Relaxed structures: Cd4HgZnSe6

One point defect at a time was put into Cd4HgZnSe6: Cd-on-Hg antisite; Se interstitial. The perfect cell has 48 atoms. Its lattice was held, and the atoms relaxed.

Cd4HgZnSe6 (P3m1), relaxed in r2SCAN:
{"group": "P3m1", "cell": {"a": 4.282, "c": 21.121}, "sites": [["Cd", "1a", 0, 0, 0.829], ["Cd", "1b", "1/3", "2/3", 0.3406], ["Cd", "1b", "1/3", "2/3", 0.6591], ["Cd", "1b", "1/3", "2/3", 0.9988], ["Hg", "1a", 0, 0, 0.1686], ["Se", "1a", 0, 0, 0.0425], ["Se", "1a", 0, 0, 0.3843], ["Se", "1a", 0, 0, 0.7035], ["Se", "1b", "1/3", "2/3", 0.215], ["Se", "1b", "1/3", "2/3", 0.5332], ["Se", "1b", "1/3", "2/3", 0.8732], ["Zn", "1a", 0, 0, 0.5006]]}

A neutral Cd-on-Hg antisite in Cd4HgZnSe6 (P3m1), 48-atom cell, relaxed in r2SCAN:
{"group": "P3m1", "cell": {"a": 8.563, "c": 21.121}, "sites": [["Cd", "1a", 0, 0, 0.1711], ["Cd", "1a", 0, 0, 0.831], ["Cd", "1b", "1/3", "2/3", 0.001], ["Cd", "1b", "1/3", "2/3", 0.341], ["Cd", "1b", "1/3", "2/3", 0.6594], ["Cd", "3d", 0, 0.5, 0.1709], ["Cd", "3d", 0.3324, 0.1662, 0.0011], ["Cd", "3d", 0.3334, 0.1667, 0.6597], ["Cd", "3d", 0.3334, 0.1667, 0.3409], ["Hg", "3d", 0.5002, 0.0004, 0.8313], ["Se", "1a", 0, 0, 0.2966], ["Se", "1a", 0, 0, 0.6158], ["Se", "1a", 0, 0, 0.9564], ["Se", "1b", "1/3", "2/3", 0.1267], ["Se", "1b", "1/3", "2/3", 0.4669], ["Se", "1b", "1/3", "2/3", 0.785], ["Se", "3d", 0, 0.5, 0.2964], ["Se", "3d", 0.3314, 0.1657, 0.7853], ["Se", "3d", 0.3332, 0.1666, 0.1267], ["Se", "3d", 0.3334, 0.1667, 0.4669], ["Se", "3d", 0.5001, 0.0002, 0.6159], ["Se", "3d", 0.5001, 0.0003, 0.9575], ["Zn", "1a", 0, 0, 0.4995], ["Zn", "3d", 0.5, 0.0001, 0.4995]]}

A neutral Cd-on-Hg antisite in Cd4HgZnSe6 (P3m1), 48-atom cell, relaxed in PBEsol:
{"group": "P3m1", "cell": {"a": 8.495, "c": 20.945}, "sites": [["Cd", "1b", "1/3", "2/3", 0.171], ["Cd", "1b", "1/3", "2/3", 0.8311], ["Cd", "1c", "2/3", "1/3", 0.0011], ["Cd", "1c", "2/3", "1/3", 0.3409], ["Cd", "1c", "2/3", "1/3", 0.6595], ["Cd", "3d", 0.1666, 0.3332, 0.3408], ["Cd", "3d", 0.1667, 0.3334, 0.6599], ["Cd", "3d", 0.1671, 0.3341, 0.0012], ["Cd", "3d", 0.3333, 0.1667, 0.1709], ["Hg", "3d", 0.333, 0.1665, 0.8312], ["Se", "1b", "1/3", "2/3", 0.2966], ["Se", "1b", "1/3", "2/3", 0.6159], ["Se", "1b", "1/3", "2/3", 0.9565], ["Se", "1c", "2/3", "1/3", 0.1267], ["Se", "1c", "2/3", "1/3", 0.4669], ["Se", "1c", "2/3", "1/3", 0.7852], ["Se", "3d", 0.1667, 0.3333, 0.4668], ["Se", "3d", 0.1667, 0.3335, 0.1268], ["Se", "3d", 0.1676, 0.3353, 0.7855], ["Se", "3d", 0.3331, 0.1665, 0.616], ["Se", "3d", 0.3331, 0.1666, 0.9574], ["Se", "3d", 0.3334, 0.1667, 0.2964], ["Zn", "1b", "1/3", "2/3", 0.4991], ["Zn", "3d", 0.3332, 0.1666, 0.4992]]}

A neutral Cd-on-Hg antisite in Cd4HgZnSe6 (P3m1), 48-atom cell, relaxed in HSE06:
{"group": "P3m1", "cell": {"a": 8.589, "c": 21.123}, "sites": [["Cd", "1a", 0, 0, 0.1706], ["Cd", "1a", 0, 0, 0.831], ["Cd", "1b", "1/3", "2/3", 0.0007], ["Cd", "1b", "1/3", "2/3", 0.3404], ["Cd", "1b", "1/3", "2/3", 0.6599], ["Cd", "3d", 0, 0.5, 0.1705], ["Cd", "3d", 0.3328, 0.1664, 0.0008], ["Cd", "3d", 0.3334, 0.1667, 0.3404], ["Cd", "3d", 0.3334, 0.1667, 0.6601], ["Hg", "3d", 0.5002, 0.0004, 0.8311], ["Se", "1a", 0, 0, 0.2964], ["Se", "1a", 0, 0, 0.6167], ["Se", "1a", 0, 0, 0.9567], ["Se", "1b", "1/3", "2/3", 0.1266], ["Se", "1b", "1/3", "2/3", 0.4665], ["Se", "1b", "1/3", "2/3", 0.7859], ["Se", "3d", 0, 0.5, 0.2963], ["Se", "3d", 0.332, 0.166, 0.7861], ["Se", "3d", 0.3332, 0.1666, 0.1266], ["Se", "3d", 0.3333, 0.1667, 0.4665], ["Se", "3d", 0.5001, 0.0001, 0.6167], ["Se", "3d", 0.5001, 0.0002, 0.9573], ["Zn", "1a", 0, 0, 0.4996], ["Zn", "3d", 0.5, 0.0001, 0.4996]]}

A neutral Se interstitial in Cd4HgZnSe6 (P3m1), 48-atom cell, relaxed in r2SCAN:
49
Lattice="8.5633 0 0 -4.2817 7.4161 0 0 0 21.1211" pbc="T T T"
Cd 4.237 4.637 0.05
Cd 6.145 1.202 0.108
Cd 2.223 1.205 0.169
Se -0.068 4.883 2.656
Se 4.235 4.875 2.705
Se 2.124 1.216 2.794
Se 6.32 1.174 2.752
Cd 6.376 3.655 3.645
Cd 4.227 7.369 3.586
Cd 2.075 3.707 3.661
Cd -0.06 7.311 3.7
Se 6.402 3.649 6.283
Se 2.129 3.669 6.3
Se -0.017 7.345 6.334
Se 4.275 7.375 6.253
Cd 2.123 1.194 7.225
Cd 6.421 1.179 7.214
Cd -0.027 4.864 7.231
Cd 4.277 4.913 7.207
Se 2.179 1.212 9.887
Se 6.442 1.193 9.87
Se -0.001 4.864 9.874
Se 4.315 4.91 9.86
Zn 0.038 7.332 10.511
Zn -4.257 7.373 10.543
Zn 2.173 3.715 10.552
Zn 6.424 3.654 10.601
Se 0.076 0.017 12.977
Se 2.224 3.782 13.011
Se 0.11 7.212 12.954
Se 6.395 3.656 13.072
Cd 2.339 1.23 13.618
Cd 6.427 1.164 13.935
Cd 0.013 4.784 14.059
Cd 4.336 5.018 14.076
Se 0.53 1.467 16.221
Se 2.938 1.872 16.25
Se 6.305 0.849 16.566
Se -0.152 4.65 16.72
Se 4.573 5.375 16.731
Hg 5.829 3.221 17.276
Hg -0.486 7.097 17.252
Hg 2.31 4.454 17.557
Hg 0.212 0.614 18.492
Se 6.352 3.553 20.096
Se -0.134 7.318 20.098
Se 2.03 3.624 20.162
Se 4.185 7.309 20.817
Cd -0.13 4.873 21.103

A neutral Se interstitial in Cd4HgZnSe6 (P3m1), 48-atom cell, relaxed in PBEsol:
49
Lattice="8.4954 0 0 -4.2477 7.3572 0 0 0 20.9448" pbc="T T T"
Cd 6.097 1.187 0.1
Cd 4.207 4.573 0.056
Cd 2.211 1.161 0.157
Se -0.069 4.843 2.639
Se 6.269 1.167 2.723
Se 4.204 4.833 2.686
Se 2.113 1.202 2.764
Cd 4.194 7.313 3.545
Cd 6.326 3.623 3.622
Cd 2.059 3.672 3.626
Cd -0.056 7.254 3.673
Se 2.112 3.645 6.243
Se 6.347 3.627 6.236
Se 4.239 7.327 6.19
Se -0.017 7.292 6.284
Cd 4.238 4.888 7.143
Cd 2.103 1.19 7.161
Cd 6.37 1.176 7.156
Cd -0.026 4.829 7.167
Se 2.158 1.215 9.8
Se 6.386 1.199 9.789
Se -0.002 4.836 9.787
Se 4.275 4.894 9.774
Zn 0.03 7.287 10.41
Zn 6.366 3.646 10.498
Zn 2.155 3.694 10.455
Zn -4.226 7.336 10.458
Se 0.106 7.143 12.842
Se 0.073 0.062 12.885
Se 2.218 3.759 12.902
Se 6.326 3.665 12.955
Cd 2.338 1.231 13.53
Cd 6.344 1.19 13.784
Cd 0.018 4.73 13.942
Cd 4.287 5.019 13.963
Se 0.481 1.423 16.089
Se 2.94 1.829 16.121
Se 6.263 0.899 16.398
Se -0.128 4.545 16.572
Se 4.491 5.383 16.59
Hg 5.81 3.271 17.124
Hg -0.433 6.995 17.108
Hg 2.328 4.282 17.454
Hg 0.209 0.561 18.36
Se 6.305 3.517 19.909
Se -0.12 7.243 19.91
Se 2.002 3.573 20.023
Se 4.148 7.223 20.687
Cd -0.142 4.833 20.94
